Relaxed structures: Sc5AlN6

Biaxial strain was applied to Sc5AlN6 in the (001) plane. Positive strain is tensile. Indices refer to the conventional cell of the ordered crystal (C2/m). On the cubic axes of the simpler crystal in which Al and Sc aren't told apart, (001) is of the type {511}. The atoms and the rest of the lattice relaxed, so that the only stress is the imposed one.

Sc5AlN6 (C2/m), -0.8% biaxial strain in the (001) plane, relaxed in PBE (Quantum ESPRESSO):
{"group": "C2/m", "cell": {"a": 16.178, "b": 3.119, "c": 5.479, "beta": 108.88}, "sites": [["Al", "2d", 0, 0.5, 0.5], ["N", "4i", 0.0775, 0, 0.4228], ["N", "4i", 0.0821, 0.5, 0.9125], ["N", "4i", 0.2494, 0, 0.2526], ["Sc", "2a", 0, 0, 0], ["Sc", "4i", 0.1647, 0.5, 0.3351], ["Sc", "4i", 0.165, 0, 0.8314]]}

Sc5AlN6 (C2/m), +0.8% biaxial strain in the (001) plane, relaxed in PBE (Quantum ESPRESSO):
{"group": "C2/m", "cell": {"a": 16.398, "b": 3.169, "c": 5.444, "beta": 109.16}, "sites": [["Al", "2d", 0, 0.5, 0.5], ["N", "4i", 0.0783, 0, 0.7356], ["N", "4i", 0.0814, 0.5, 0.2545], ["N", "4i", 0.2494, 0, 0.2468], ["Sc", "2a", 0, 0, 0], ["Sc", "4i", 0.1649, 0, 0.4992], ["Sc", "4i", 0.1649, 0.5, 0.9963]]}

Sc5AlN6 (C2/m), +1.6% biaxial strain in the (001) plane, relaxed in PBE (Quantum ESPRESSO):
{"group": "C2/m", "cell": {"a": 16.424, "b": 3.194, "c": 5.429, "beta": 108.49}, "sites": [["Al", "2d", 0, 0.5, 0.5], ["N", "4i", 0.0788, 0, 0.7376], ["N", "4i", 0.081, 0.5, 0.256], ["N", "4i", 0.2495, 0, 0.247], ["Sc", "2a", 0, 0, 0], ["Sc", "4i", 0.1648, 0, 0.4997], ["Sc", "4i", 0.1651, 0.5, 0.9973]]}

Sc5AlN6 (C2/m), +1.6% biaxial strain in the (001) plane, other dimensions held, relaxed in PBE (Quantum ESPRESSO):
{"group": "C2/m", "cell": {"a": 16.53, "b": 3.194, "c": 5.47, "beta": 109.11}, "sites": [["Al", "2d", 0, 0.5, 0.5], ["N", "4i", 0.0785, 0, 0.7361], ["N", "4i", 0.0814, 0.5, 0.2545], ["N", "4i", 0.2495, 0, 0.2468], ["Sc", "2a", 0, 0, 0], ["Sc", "4i", 0.1648, 0, 0.4992], ["Sc", "4i", 0.1651, 0.5, 0.9966]]}
